Relaxed structures: TaNbN2

One point defect at a time was put into TaNbN2: Nb vacancy; Ta-on-Nb antisite; Ta vacancy. The perfect cell has 36 atoms. Its lattice was held, and the atoms relaxed.

A neutral Ta vacancy in TaNbN2 (P-6m2), 36-atom cell, relaxed in PBEsol (Quantum ESPRESSO):
{"group": "R3m", "cell": {"a": 8.785, "c": 17.187}, "sites": [["N", "9b", 0.0955, 0.5478, 0.6929], ["N", "9b", 0.0964, 0.5482, 0.8627], ["N", "9b", 0.1101, 0.555, 0.028], ["N", "9b", 0.1101, 0.555, 0.1922], ["N", "9b", 0.1106, 0.5553, 0.3631], ["N", "9b", 0.1109, 0.5555, 0.5278], ["Nb", "3a", 0, 0, 0.2696], ["Nb", "3a", 0, 0, 0.6111], ["Nb", "3a", 0, 0, 0.9533], ["Nb", "18c", 0.0013, 0.3334, 0.2777], ["Ta", "3a", 0, 0, 0.4426], ["Ta", "3a", 0, 0, 0.7797], ["Ta", "18c", 0.0012, 0.3381, 0.7777]]}
